Relaxed structures: VPdAu

Films of VPdAu were cut with (100) or (110) faces. Each has the bulk's composition, and bare surfaces. The in-plane lattice was held at the bulk's, and all atoms relaxed.

VPdAu (I4mm), relaxed in r2SCAN:
{"group": "I4mm", "cell": {"a": 2.768, "c": 11.808}, "sites": [["Au", "2a", 0, 0, 0.3344], ["Pd", "2a", 0, 0, 0.6499], ["V", "2a", 0, 0, 0.9996]]}

The (100) surface of VPdAu (I4mm), 11.0 Å film, relaxed in r2SCAN:
24
Lattice="11.8089 0 0 0 2.7678 0 0 0 22.6273" pbc="T T F"
Au 10.202 1.384 6.426
Pd 1.417 1.384 6.56
V 5.923 1.384 6.724
Au 3.779 0 7.483
Pd 7.868 0 7.607
V 11.781 0 8.174
V 5.91 1.384 8.98
Pd 1.853 1.384 9.307
Au 9.746 1.384 9.324
Au 4.046 0 10.472
Pd 7.585 0 10.538
V 11.787 0 10.601
V 5.883 1.384 12.026
Pd 1.68 1.384 12.089
Au 9.951 1.384 12.155
Au 3.841 0 13.304
Pd 7.757 0 13.32
V 0.005 0 13.647
V 5.877 1.384 14.453
Pd 1.964 1.384 15.02
Au 9.683 1.384 15.145
V 0.019 0 15.903
Pd 7.322 0 16.068
Au 4.298 0 16.202

The (100) surface of VPdAu (I4mm), 11.0 Å film, relaxed in PBEsol:
24
Lattice="11.6816 0 0 0 2.7507 0 0 0 22.6273" pbc="T T F"
Au 10.061 1.375 6.469
Pd 1.416 1.375 6.592
V 5.865 1.375 6.772
Au 3.742 0 7.542
Pd 7.787 0 7.671
V 11.65 0 8.176
V 5.847 1.375 9.03
Pd 1.815 1.375 9.315
Au 9.662 1.375 9.341
Au 3.973 0 10.487
Pd 7.537 0 10.562
V 11.659 0 10.633
V 5.819 1.375 11.994
Pd 1.696 1.375 12.066
Au 9.813 1.375 12.141
Au 3.821 0 13.286
Pd 7.656 0 13.312
V 0.006 0 13.598
V 5.81 1.375 14.451
Pd 1.946 1.375 14.957
Au 9.583 1.375 15.085
V 0.024 0 15.855
Pd 7.256 0 16.035
Au 4.221 0 16.158

The (110) surface of VPdAu (I4mm), 13.6 Å film, spin-polarized, relaxed in r2SCAN:
21
Lattice="6.2203 0.0086 0 -1.2367 3.7138 0 0 0 24.67" pbc="T T F"
Au 1.824 0.607 6.172
V 5.586 1.86 6.208
Pd 3.242 3.142 6.344
V 4.978 3.72 8.231
Pd 3.928 1.308 8.305
Au 1.243 2.477 8.253
Au 1.884 0.627 10.294
V -0.597 1.864 10.296
Pd 3.335 3.173 10.308
V 0.027 0.009 12.335
Pd 3.95 1.315 12.335
Au 1.269 2.485 12.335
Au 1.884 0.627 14.376
V -0.597 1.864 14.374
Pd 3.335 3.173 14.362
Pd 3.928 1.308 16.365
Au 1.243 2.477 16.417
V 4.978 3.72 16.439
Pd 3.242 3.142 18.326
Au 1.824 0.607 18.498
V 5.586 1.86 18.462

The (110) surface of VPdAu (I4mm), 13.6 Å film, spin-polarized, relaxed in PBEsol (doubtful):
21
Lattice="6.1562 0 0 -1.229 3.6908 0 0 0 24.67" pbc="T T F"
Au 1.807 0.602 6.392
Pd 3.239 3.129 6.516
V 5.514 1.836 6.651
V 0.027 0.009 8.437
Pd 3.848 1.281 8.448
Au 1.257 2.469 8.411
V -0.592 1.853 10.294
Au 1.853 0.617 10.395
Pd 3.268 3.138 10.396
V 0.017 0.006 12.335
Pd 3.915 1.304 12.335
Au 1.228 2.459 12.335
Au 1.853 0.617 14.275
Pd 3.268 3.138 14.274
V -0.592 1.853 14.376
V 0.027 0.009 16.233
Pd 3.848 1.281 16.222
Au 1.257 2.469 16.259
V 5.514 1.836 18.019
Pd 3.239 3.129 18.154
Au 1.807 0.602 18.278
